Relaxed structures: SrZn13

Biaxial strain was applied to SrZn13 in the (001) plane. Positive strain is tensile. The atoms and the rest of the lattice relaxed, so that the only stress is the imposed one.

SrZn13 (Fm-3c), -1% biaxial strain in the (001) plane, relaxed in PBEsol (GPAW):
{"group": "I4/mcm", "cell": {"a": 8.412, "c": 12.075}, "sites": [["Sr", "4a", 0, 0, 0.25], ["Zn", "4d", 0, 0.5, 0], ["Zn", "16k", 0.06, 0.2005, 0.5], ["Zn", "16l", 0.1199, 0.3801, 0.3208], ["Zn", "16l", 0.1791, 0.3209, 0.1206]]}

SrZn13 (Fm-3c), -2% biaxial strain in the (001) plane, relaxed in PBEsol (GPAW):
{"group": "I4/mcm", "cell": {"a": 8.327, "c": 12.131}, "sites": [["Sr", "4a", 0, 0, 0.25], ["Zn", "4d", 0, 0.5, 0], ["Zn", "16k", 0.0608, 0.2004, 0.5], ["Zn", "16l", 0.1199, 0.3801, 0.3207], ["Zn", "16l", 0.179, 0.321, 0.121]]}

SrZn13 (Fm-3c), -3% biaxial strain in the (001) plane, relaxed in PBEsol (GPAW):
{"group": "I4/mcm", "cell": {"a": 8.242, "c": 12.197}, "sites": [["Sr", "4a", 0, 0, 0.25], ["Zn", "4d", 0, 0.5, 0], ["Zn", "16k", 0.0617, 0.2003, 0.5], ["Zn", "16l", 0.1199, 0.3801, 0.3206], ["Zn", "16l", 0.1788, 0.3212, 0.1214]]}

SrZn13 (Fm-3c), -3% biaxial strain in the (001) plane, other dimensions held, relaxed in PBEsol (GPAW):
{"group": "I4/mcm", "cell": {"a": 8.242, "c": 12.017}, "sites": [["Sr", "4a", 0, 0, 0.25], ["Zn", "4d", 0, 0.5, 0], ["Zn", "16k", 0.0609, 0.2002, 0.5], ["Zn", "16l", 0.1201, 0.3799, 0.3205], ["Zn", "16l", 0.179, 0.321, 0.121]]}
